Relaxed structures: LiC6

Films of LiC6 with (10-10) faces were cut to different thicknesses. Each has the bulk's composition, and bare surfaces. The in-plane lattice was held at the bulk's, and all atoms relaxed.

LiC6 (P6/mmm), relaxed in PBEsol (Quantum ESPRESSO):
{"group": "P6/mmm", "cell": {"a": 4.31, "c": 3.632}, "sites": [["C", "6k", 0, 0.3336, 0.5], ["Li", "1a", 0, 0, 0]]}

The (10-10) surface of LiC6 (P6/mmm), 3.7 Å film, relaxed in PBEsol (Quantum ESPRESSO):
7
Lattice="3.6324 0 0 0 4.3096 0 0 0 15.4903" pbc="T T F"
C 1.816 1.51 6.569
C 1.816 2.799 6.569
C 1.816 0.712 7.745
Li 0 2.155 7.745
C 1.816 3.598 7.745
C 1.816 1.51 8.922
C 1.816 2.799 8.922

The (10-10) surface of LiC6 (P6/mmm), 7.5 Å film, relaxed in PBEsol (Quantum ESPRESSO):
14
Lattice="3.6324 0 0 0 4.3096 0 0 0 19.2225" pbc="T T F"
C 1.816 1.509 6.561
C 1.816 2.801 6.561
Li 0 2.155 7.521
C 1.816 0.703 7.741
C 1.816 3.607 7.741
C 1.816 1.444 8.986
C 1.816 2.866 8.986
C 1.816 0.711 10.236
C 1.816 3.598 10.236
C 1.816 1.452 11.482
C 1.816 2.858 11.482
Li 0 0 11.702
C 1.816 0.646 12.662
C 1.816 3.664 12.662

The (10-10) surface of LiC6 (P6/mmm), 11.2 Å film, relaxed in PBEsol (Quantum ESPRESSO):
21
Lattice="3.6324 0 0 0 4.3096 0 0 0 22.9548" pbc="T T F"
C 1.816 1.508 6.566
C 1.816 2.802 6.566
Li 0 2.155 7.467
C 1.816 0.707 7.738
C 1.816 3.603 7.738
C 1.816 1.442 8.989
C 1.816 2.868 8.989
C 1.816 0.72 10.231
C 1.816 3.589 10.231
Li 0 0 11.477
C 1.816 1.443 11.477
C 1.816 2.867 11.477
C 1.816 0.72 12.724
C 1.816 3.589 12.724
C 1.816 1.442 13.965
C 1.816 2.868 13.965
C 1.816 0.707 15.217
C 1.816 3.603 15.217
Li 0 2.155 15.488
C 1.816 1.508 16.388
C 1.816 2.802 16.388

The (10-10) surface of LiC6 (P6/mmm), 14.9 Å film, relaxed in PBEsol (Quantum ESPRESSO):
28
Lattice="3.6324 0 0 0 4.3096 0 0 0 26.687" pbc="T T F"
C 1.816 1.509 6.563
C 1.816 2.801 6.563
Li 0 2.155 7.484
C 1.816 0.705 7.735
C 1.816 3.604 7.735
C 1.816 1.441 8.985
C 1.816 2.868 8.985
C 1.816 0.72 10.231
C 1.816 3.59 10.231
Li 0 0 11.445
C 1.816 1.439 11.475
C 1.816 2.871 11.475
C 1.816 0.719 12.724
C 1.816 3.591 12.724
C 1.816 1.436 13.963
C 1.816 2.874 13.963
C 1.816 0.716 15.212
Li 0 2.155 15.242
C 1.816 3.594 15.212
C 1.816 1.435 16.456
C 1.816 2.874 16.456
C 1.816 0.713 17.702
C 1.816 3.596 17.702
C 1.816 1.449 18.952
C 1.816 2.86 18.952
Li 0 0 19.203
C 1.816 0.646 20.124
C 1.816 3.664 20.124
